Computed properties of C16H22Br6F2P2Sn (P-1)

C16H22Br6F2P2Sn was modelled from C16H22Br6F2N2Sn (P-1) by replacing N by P.

Method
Our DFT code relaxed the cell in rVV10, with our DFT code's soft PAW datasets, plane waves to 420 eV, Gaussian smearing of 0.02 eV. That geometry also served for the hybrid HSE06+D3(BJ) (VASP).

Computing times, on virtual CPUs of a shared AMD EPYC server
Method | k-points | One run
rVV10 (our DFT code) | 4×3×2 | 48 s on 2 CPUs
DD-PBE0 (our DFT code) | 2×2×1 | 54 s on 2 CPUs
HSE06+D3(BJ) (VASP) | 3×2×2 | not given
One run is the wall time to compute the 49-atom cell from scratch, at fixed geometry with those k-points, plus any analysis of its bands, orbitals and charges, which differs between methods. One run of DD-PBE0 (our DFT code) leaves out the run for its permittivity. Semilocal runs correct the energies, forces and stresses of HSE06+D3(BJ) (VASP) for a coarse k-mesh, and a single run's time leaves them out.

The formation energy's elemental references include the Br2 molecule, diamond-cubic C and orthorhombic P. The HSE06+D3(BJ) k-mesh is coarse, which can put its gap about 0.05 eV off.

Properties
Band gap (eV): rVV10 gives 1.56, HSE06+D3(BJ) gives 2.57
Formation energy (eV/atom): rVV10 gives −0.351
Volume per atom (Å³): rVV10 gives 13.27
Bulk modulus (GPa): rVV10 gives 10

In rVV10 the gap is direct; the valence edge is mainly Br p and C p; the conduction edge is mainly Br p and Sn s. The hybrid DD-PBE0 in our DFT code disagrees on the band gap, giving 3.73 eV. Local-orbital rev-vdW-DF2 in the program CP2K has no result, as its relaxation didn't settle in 14 steps. r2SCAN+D3(BJ) in our DFT code has no result, as its relaxation didn't settle in 14 steps.

Stability
At 0 K, rVV10 finds no imaginary vibration at the zone centre.

Structure
The crystal is triclinic (P-1). Its primitive cell in extended XYZ format, in Å:
49
Lattice="7.6965 -0.2143 -0.0838 -3.5449 8.003 0.2263 -0.8999 -0.5404 10.6878" pbc="T T T"
H 4.969 1.36 3.588
H -1.717 5.888 7.242
H 2.972 0.778 4.546
H 0.28 6.47 6.285
H 1.208 2.052 10.723
H 2.044 5.196 0.108
H 1.986 0.944 1.78
H 1.266 6.305 9.05
H -0.25 7.752 2.159
H 3.501 -0.503 8.672
H 4.936 2.871 8.691
H -1.684 4.377 2.14
H 3.582 3.823 2.825
H -0.33 3.426 8.005
H 3.701 3.626 4.596
H -0.45 3.622 6.235
H 2.124 3.404 3.786
H 1.128 3.844 7.044
H 2.492 3.274 8.967
H 0.76 3.974 1.863
H 5.743 0.549 1.218
H -2.492 6.699 9.612
C 3.832 1.511 0.764
C -0.58 5.737 10.067
C 2.28 1.883 10.61
C 0.972 5.365 0.22
C 3.073 0.824 1.875
C 0.178 6.425 8.956
C 4.365 2.339 9.448
C -1.113 4.909 1.382
C 3.204 3.26 3.688
C 0.048 3.988 7.143
C 4.986 1.411 10.281
C -1.734 5.837 0.55
C 2.996 2.56 9.617
C 0.256 4.689 1.214
C 5.207 1.261 0.589
C -1.955 5.987 10.241
P 3.571 1.505 3.497
P -0.319 5.743 7.333
F -1.371 1.388 10.202
F 4.622 5.86 0.628
Br -2.133 6.346 4.267
Br 5.385 0.902 6.563
Br 1.445 0.789 6.92
Br 1.807 6.459 3.91
Br -0.158 1.808 3.623
Br 3.41 5.441 7.207
Sn -0.45 -0.27 5.344